AlCo6P4 (P-6m2)

This crystal was modelled from MgCo6P4 (P-6m2) by replacing Mg by Al.

We optimised the atoms and lattice with plane-wave r2SCAN in VASP, keeping the symmetry. For comparison we relaxed it with PBEsol (VASP) and the machine-learned potential PET-OMat-S.

Computing times, on virtual CPUs of a shared Intel Xeon server
Method | k-points | One run
r2SCAN (VASP) | 5×5×9 | 3.4 min on 2 CPUs
PBEsol (VASP) | 5×5×9 | 86 s on 1 CPU
SCAN (VASP) | 5×5×9 | 7.7 min on 1 CPU
PET-OMat-S | n/a | under 1 s on 1 CPU
One run is the wall time to compute the 11-atom cell from scratch, at fixed geometry with those k-points, plus any analysis of its bands, orbitals and charges, which differs between methods.

The properties listed below are for a state with no moment on Co. The formation energy's elemental references include orthorhombic P. The density of states is a broadened average over interpolated bands, and can be 20% or more from the value at the Fermi level itself.

Method | Formation energy (eV/atom) | Volume per atom (Å³) | Bulk modulus (GPa) | Density of states within 0.4 eV of E_F (states/eV per atom)
r2SCAN | −0.471 | 10.97 | n/a | 0.58
PBEsol | −0.678 | 10.89 | n/a | 0.59
PET-OMat-S | −0.576 | 11.22 | 206 | n/a

It has no band gap in r2SCAN, and the states at the Fermi level are mainly Co d.

At 0 K, PET-OMat-S finds no imaginary vibration in a supercell of 22 atoms.

{"space_group": "P-6m2 (No. 187)", "abc_angstrom": [6.56, 6.56, 3.239], "angles": [90, 90, 120], "sites": [["Al", "1e", 0.6667, 0.3333, 0], ["P", "3k", 0.0398, 0.5199, 0.5], ["P", "1a", 0, 0, 0], ["Co", "3k", 0.2835, 0.1418, 0.5], ["Co", "3j", 0.2001, 0.4002, 0]]}